Relaxed structures: RuGeS

In RuGeS, one Ge atom in 8 was replaced by Al or Sn. All runs used one cell of 24 atoms, in which the atoms and the lattice relaxed.

RuGeS (Pmn21), relaxed in PBE (VASP):
{"group": "Pmn2_1", "cell": {"a": 2.974, "b": 5.359, "c": 6.086}, "sites": [["Ge", "2a", 0, 0.0779, 0.6357], ["Ru", "2a", 0, 0.2778, 0.9947], ["S", "2a", 0, 0.4228, 0.3696]]}

Al substituting for Ge in RuGeS (Pmn21), 1 in 8, spin-polarized, relaxed in PBE (VASP):
24
Lattice="-5.9442 5.3775 -0.0018 5.9442 5.3775 -0.0018 0 -5.3754 -6.0783" pbc="T T T"
Ru -2.971 -1.491 -6.052
Ru 0 -1.523 -6.073
Ru 2.971 -1.491 -6.052
Ru 0 3.887 -6.049
S -1.486 -3.1 -5.29
S 1.486 -3.1 -5.29
S -1.488 2.278 -5.291
S 1.488 2.278 -5.291
Ge -2.936 -0.409 -3.862
Ge 2.936 -0.409 -3.862
Ge 0 4.982 -3.874
Al 0 -0.446 -3.768
Ru -4.453 1.49 -3.007
Ru -1.509 1.515 -3.015
Ru 1.509 1.515 -3.015
Ru 4.453 1.49 -3.007
S 0 3.102 -2.279
S 0 8.476 -2.255
S -2.982 3.11 -2.241
S 2.982 3.11 -2.241
Ge -4.451 5.795 -0.836
Ge -1.478 5.786 -0.826
Ge 1.478 5.786 -0.826
Ge 4.451 5.795 -0.836

Sn substituting for Ge in RuGeS (Pmn21), 1 in 8, relaxed in PBE (VASP):
24
Lattice="-5.9785 5.3967 0.0196 5.9785 5.3967 0.0196 0 -5.4191 -6.1412" pbc="T T T"
Ru -2.994 -1.516 -6.098
Ru 2.994 -1.516 -6.098
Ru 0 3.876 -6.058
S -1.497 -3.134 -5.349
S 1.497 -3.134 -5.349
S -1.5 2.272 -5.306
S 1.5 2.272 -5.306
Sn 0 -0.471 -3.882
Ge -3.015 -0.413 -3.9
Ge 3.015 -0.413 -3.9
Ge 0 4.972 -3.881
Ru -4.484 1.479 -3.01
Ru -1.534 1.532 -3.011
Ru 1.534 1.532 -3.011
Ru 4.484 1.479 -3.01
S 0 3.105 -2.287
S -3.012 3.122 -2.248
S 3.012 3.122 -2.248
S 0 8.42 -2.147
Ge -4.477 5.825 -0.806
Ge -1.502 5.797 -0.817
Ge 1.502 5.797 -0.817
Ge 4.477 5.825 -0.806
Ru 0 3.85 -0.038
